Crystal record: ZrS2O6 (Pa-3)

This crystal was built from SnSe2O6 (Pa-3) by replacing Se by S, then replacing Sn by Zr.

Structure relaxed by PBE in the program Quantum ESPRESSO. Also run on that structure: LDA (VASP). Relaxed separately: the machine-learned potential MACE-MPA-0.

Computing times, on virtual CPUs of a shared server
Method | k-points | One run
PBE (Quantum ESPRESSO) | 3×3×3 | 3.8 min on 8 CPUs
LDA (VASP) | 3×3×3 | not given
MACE-MPA-0 | n/a | under 1 s on 1 CPU
One run is the wall time to compute the 36-atom cell from scratch, at fixed geometry with those k-points, plus any analysis of its bands, orbitals and charges, which differs between methods.

The formation energy's elemental references include the S8 molecule.

Property | Method and value
Band gap (eV) | PBE gives 3.46, LDA gives 3.38
Formation energy (eV/atom) | PBE gives −1.884, MACE-MPA-0 gives −2.033
Volume per atom (Å³) | PBE gives 16.94, MACE-MPA-0 gives 17.30
Bulk modulus (GPa) | MACE-MPA-0 gives 63
Harmonic-mean electron mass (m_e) | LDA gives 1.099
Harmonic-mean hole mass (m_e) | LDA gives 2.38

In PBE the gap is direct; the valence edge is mainly O p and S p; the conduction edge is mainly Zr d.

At 0 K, MACE-MPA-0 finds no imaginary vibration at the zone centre.

data_ZrS2O6
_symmetry_space_group_name_H-M 'Pa-3'
_symmetry_Int_Tables_number 205
_cell_length_a 8.481
_cell_length_b 8.481
_cell_length_c 8.481
_cell_angle_alpha 90
_cell_angle_beta 90
_cell_angle_gamma 90
loop_
_atom_site_label
_atom_site_fract_x
_atom_site_fract_y
_atom_site_fract_z
O1 0.2181 0.4064 0.4321
S1 0.3066 0.3066 0.3066
Zr1 0 0 0

Zr has 6 O at 2.09 Å; S has 3 O at 1.55 Å.